Crystal record: Zn2AgBiO4 (Pmc21)

Zn2AgBiO4 was modelled from Mg2AgBiO4 (Pmc21; itself made from SrZnO2 by substitution) by replacing Mg by Zn.

Method
PBEsol: plane-wave DFT (VASP), gave the structure
MACE-MPA-0: machine-learned potential, relaxed for itself

Computing times, on virtual CPUs of a shared server
Method | k-points | One run
PBEsol (VASP) | 10×3×5 | 3.7 min on 4 CPUs
MACE-MPA-0 | n/a | under 1 s on 1 CPU
One run is the wall time to compute the 16-atom cell from scratch, at fixed geometry with those k-points, plus any analysis of its bands, orbitals and charges, which differs between methods.

The density of states is a broadened average over interpolated bands, and can be 20% or more from the value at the Fermi level itself.

Structure
Orthorhombic, Pmc21 (No. 26), with a = 3.061 Å, b = 11.443 Å, c = 6.164 Å
O 2b (1/2, 0.1956, 0.348), 2a (0, 0.6932, 0.176), 2b (1/2, 0.0383, 0.664), 2a (0, 0.4340, 0.302)
Zn 2b (1/2, 0.3632, 0.469), 2a (0, 0.1432, 0.540)
Ag 2a (0, 0.6152, 0.479)
Bi 2b (1/2, 0.1345, 0.023)

Properties
Formation energy (eV/atom): PBEsol gives −0.892, MACE-MPA-0 gives −0.965
Volume per atom (Å³): PBEsol gives 13.49, MACE-MPA-0 gives 14.17
Bulk modulus (GPa): MACE-MPA-0 gives 70
Density of states within 0.4 eV of E_F (states/eV per atom): PBEsol gives 0.31

It has no band gap in PBEsol, and the states at the Fermi level are mainly O p and Ag d. Local-orbital PBE in the program SIESTA has no result, as its relaxation didn't settle in 14 steps.

Stability
At 0 K, MACE-MPA-0 finds no imaginary vibration in a supercell of 32 atoms.